Cubic NaAg3Cl4 from first principles

This crystal was built from AgI (F-43m) by replacing 25% of the Ag by Na in an ordered pattern, then replacing I by Cl.

Method
Structure relaxed by PBE in the program VASP. Relaxed separately: the machine-learned potential PET-OMat-S and r2SCAN+D3(BJ) (GPAW).

Structure
The crystal is cubic (P-43m). Its primitive cell in extended XYZ format, in Å:
8
Lattice="0 6.0954 0 6.0954 0 0 0 0 -6.0954" pbc="T T T"
Na 0 0 0
Ag 3.048 0 -3.048
Ag 0 3.048 -3.048
Ag 3.048 3.048 0
Cl 1.56 1.56 -4.535
Cl 4.535 1.56 -1.56
Cl 1.56 4.535 -1.56
Cl 4.535 4.535 -4.535

Na has 4 Cl at 2.70 Å; Ag has 4 Cl at 2.62 Å.

Stability
At 0 K, PBE finds no imaginary vibration at the zone centre.

Properties
Property | Method and value
Band gap (eV) | PBE gives 1.86, r2SCAN+D3(BJ) gives 2.21
Formation energy (eV/atom) | PBE gives −0.799, PET-OMat-S gives −0.920
Volume per atom (Å³) | PBE gives 28.31, PET-OMat-S gives 28.33, r2SCAN+D3(BJ) gives 26.94
Mean static permittivity | PBE gives 6.2
Bulk modulus (GPa) | PBE gives 26, PET-OMat-S gives 26
Harmonic-mean electron mass (m_e) | PBE gives 0.377
Harmonic-mean hole mass (m_e) | PBE gives 1.21
Mean electronic permittivity | PBE gives 3.19
Shear modulus (GPa) | PBE gives 3, PET-OMat-S gives 3
Highest TO phonon at Γ (cm⁻¹) | PBE gives 190, PET-OMat-S gives 192

In PBE the gap is direct; the valence edge is mainly Ag d and Cl p. The tight-binding model GFN1-xTB disagrees on the harmonic-mean electron mass, giving 1.105 m_e.

Computing times, on virtual CPUs of a shared server
Method | k-points | One run
PBE (VASP) | 4×4×4 | not given
r2SCAN+D3(BJ) (GPAW) | 4×4×4 | 4.4 min on 8 CPUs
PET-OMat-S | n/a | under 1 s on 1 CPU
One run is the wall time to compute the 8-atom cell from scratch, at fixed geometry with those k-points, plus any analysis of its bands, orbitals and charges, which differs between methods.